Computed properties of Al3BP3Sb (P3m1)

Al3BP3Sb was modelled from Ga3BP3Sb (P3m1; itself made from GaP by substitution) by replacing Ga by Al.

Method
We optimised the atoms and lattice with plane-wave PBEsol in VASP, keeping the symmetry. For comparison we relaxed it with the machine-learned potential PET-OMat-S.

Computing times, on virtual CPUs of a shared server
Method | k-points | One run
PBEsol (VASP) | 11×11×3 | 74 s on 1 CPU
PET-OMat-S | n/a | under 1 s on 1 CPU
One run is the wall time to compute the 8-atom cell from scratch, at fixed geometry with those k-points, plus any analysis of its bands, orbitals and charges, which differs between methods.

The density of states is a broadened average over interpolated bands, and can be 20% or more from the value at the Fermi level itself. The formation energy's elemental references include orthorhombic P.

Structure
The crystal is trigonal (P3m1). Its primitive cell in JSON:
{"lattice_angstrom": [[1.8913, -3.2758, 0.0], [-3.7825, 0.0, 0.0], [0.0, 0.0, -12.895]], "species": ["B", "P", "P", "P", "Al", "Al", "Al", "Sb"], "fractional": [[0.3333, 0.6667, 0.0168], [0.6667, 0.3333, 0.5569], [0.6667, 0.3333, 0.0583], [0.3333, 0.6667, 0.3085], [0.6667, 0.3333, 0.7383], [0.6667, 0.3333, 0.2429], [0.3333, 0.6667, 0.4912], [0.3333, 0.6667, 0.8391]]}

Stability
At 0 K, PET-OMat-S finds no imaginary vibration in a supercell of 32 atoms.

Properties
Method | Formation energy (eV/atom) | Volume per atom (Å³) | Bulk modulus (GPa) | Density of states at E_F (states/eV per atom)
PBEsol | −0.082 | 19.97 | n/a | 0.16
PET-OMat-S | −0.125 | 20.28 | 76 | n/a

It has no band gap in PBEsol.